Relaxed structures: MgBi2O6

Biaxial strain was applied to MgBi2O6 in the (001) plane. Positive strain is tensile. The atoms and the rest of the lattice relaxed, so that the only stress is the imposed one.

MgBi2O6 (P42/mnm), relaxed in r2SCAN+rVV10 (VASP):
{"group": "P4_2/mnm", "cell": {"a": 4.827, "c": 9.768}, "sites": [["Bi", "4e", 0, 0, 0.3332], ["Mg", "2a", 0, 0, 0], ["O", "4f", 0.1978, 0.8022, 0.5], ["O", "8j", 0.192, 0.808, 0.1648]]}

MgBi2O6 (P42/mnm), -1% biaxial strain in the (001) plane, relaxed in r2SCAN (VASP):
{"group": "P4_2/mnm", "cell": {"a": 4.798, "c": 9.847}, "sites": [["Bi", "4e", 0, 0, 0.3338], ["Mg", "2a", 0, 0, 0], ["O", "4f", 0.198, 0.802, 0.5], ["O", "8j", 0.1915, 0.8085, 0.1652]]}

MgBi2O6 (P42/mnm), -1% biaxial strain in the (001) plane, relaxed in PBEsol (VASP):
{"group": "P4_2/mnm", "cell": {"a": 4.804, "c": 9.891}, "sites": [["Bi", "4e", 0, 0, 0.334], ["Mg", "2a", 0, 0, 0], ["O", "4f", 0.1982, 0.8018, 0.5], ["O", "8j", 0.1909, 0.8091, 0.1649]]}

MgBi2O6 (P42/mnm), +1% biaxial strain in the (001) plane, relaxed in r2SCAN (VASP):
{"group": "P4_2/mnm", "cell": {"a": 4.895, "c": 9.715}, "sites": [["Bi", "4e", 0, 0, 0.3323], ["Mg", "2a", 0, 0, 0], ["O", "4f", 0.1963, 0.8037, 0.5], ["O", "8j", 0.1926, 0.8074, 0.1649]]}

MgBi2O6 (P42/mnm), +1% biaxial strain in the (001) plane, relaxed in PBEsol (VASP):
{"group": "P4_2/mnm", "cell": {"a": 4.901, "c": 9.751}, "sites": [["Bi", "4e", 0, 0, 0.3324], ["Mg", "2a", 0, 0, 0], ["O", "4f", 0.1966, 0.8034, 0.5], ["O", "8j", 0.1921, 0.8079, 0.1646]]}

MgBi2O6 (P42/mnm), +2% biaxial strain in the (001) plane, relaxed in r2SCAN (VASP):
{"group": "P4_2/mnm", "cell": {"a": 4.943, "c": 9.658}, "sites": [["Bi", "4e", 0, 0, 0.3316], ["Mg", "2a", 0, 0, 0], ["O", "4f", 0.1953, 0.8047, 0.5], ["O", "8j", 0.1929, 0.8071, 0.1648]]}

MgBi2O6 (P42/mnm), +2% biaxial strain in the (001) plane, relaxed in PBEsol (VASP):
{"group": "P4_2/mnm", "cell": {"a": 4.949, "c": 9.689}, "sites": [["Bi", "4e", 0, 0, 0.3317], ["Mg", "2a", 0, 0, 0], ["O", "4f", 0.1956, 0.8044, 0.5], ["O", "8j", 0.1925, 0.8075, 0.1644]]}

MgBi2O6 (P42/mnm), +2% biaxial strain in the (001) plane, relaxed in r2SCAN+rVV10 (VASP):
{"group": "P4_2/mnm", "cell": {"a": 4.924, "c": 9.644}, "sites": [["Bi", "4e", 0, 0, 0.3317], ["Mg", "2a", 0, 0, 0], ["O", "4f", 0.196, 0.804, 0.5], ["O", "8j", 0.193, 0.807, 0.1645]]}

MgBi2O6 (P42/mnm), +2% biaxial strain in the (001) plane, other dimensions held, relaxed in r2SCAN (VASP):
{"group": "P4_2/mnm", "cell": {"a": 4.943, "c": 9.776}, "sites": [["Bi", "4e", 0, 0, 0.332], ["Mg", "2a", 0, 0, 0], ["O", "4f", 0.1948, 0.8052, 0.5], ["O", "8j", 0.1925, 0.8075, 0.1654]]}

MgBi2O6 (P42/mnm), +2% biaxial strain in the (001) plane, other dimensions held, relaxed in PBEsol (VASP):
{"group": "P4_2/mnm", "cell": {"a": 4.949, "c": 9.818}, "sites": [["Bi", "4e", 0, 0, 0.3322], ["Mg", "2a", 0, 0, 0], ["O", "4f", 0.195, 0.805, 0.5], ["O", "8j", 0.192, 0.808, 0.1652]]}
